Relaxed structures: TiPt

Films of TiPt with (100) faces were cut to different thicknesses. Each has the bulk's composition, and bare surfaces. Indices refer to the conventional cell of the ordered crystal (Pmma). On the hexagonal axes of the simpler crystal in which Ti and Pt aren't told apart, (100) is of the type {0001}. The in-plane lattice was held at the bulk's, and all atoms relaxed.

The (100) surface of TiPt (Pmma), 6.9 Å film, relaxed in PBEsol (VASP):
6
Lattice="2.7405 0 0 0 4.821 0 0 0 17.5694" pbc="T T F"
Ti 1.37 1.329 6.457
Pt 0 3.736 6.559
Pt 0 1.244 8.785
Ti 1.37 3.654 8.785
Pt 0 3.736 11.01
Ti 1.37 1.329 11.113

The (100) surface of TiPt (Pmma), 9.1 Å film, relaxed in PBEsol (VASP):
8
Lattice="2.7405 0 0 0 4.821 0 0 0 19.8541" pbc="T T F"
Pt 0 3.615 6.3
Ti 1.37 1.205 6.616
Ti 1.37 3.615 8.536
Pt 0 1.204 8.976
Pt 0 3.616 10.878
Ti 1.37 1.206 11.319
Ti 1.37 3.616 13.238
Pt 0 1.206 13.554

The (100) surface of TiPt (Pmma), 11.4 Å film, relaxed in PBEsol (VASP):
10
Lattice="2.7405 0 0 0 4.821 0 0 0 22.1388" pbc="T T F"
Ti 1.37 1.192 6.433
Pt 0 3.604 6.625
Pt 0 1.094 8.718
Ti 1.37 3.526 8.829
Ti 1.37 1.681 11.069
Pt 0 4.156 11.069
Ti 1.37 3.526 13.31
Pt 0 1.094 13.42
Pt 0 3.604 15.513
Ti 1.37 1.192 15.705

The (100) surface of TiPt (Pmma), 13.7 Å film, relaxed in PBEsol (VASP):
12
Lattice="2.7405 0 0 0 4.821 0 0 0 24.4235" pbc="T T F"
Ti 1.37 0.996 6.433
Pt 0 3.412 6.622
Pt 0 0.886 8.718
Ti 1.37 3.323 8.826
Ti 1.37 1.474 11.076
Pt 0 3.93 11.074
Pt 0 0.891 13.349
Ti 1.37 3.347 13.347
Ti 1.37 1.498 15.597
Pt 0 3.935 15.705
Pt 0 1.409 17.802
Ti 1.37 3.825 17.99
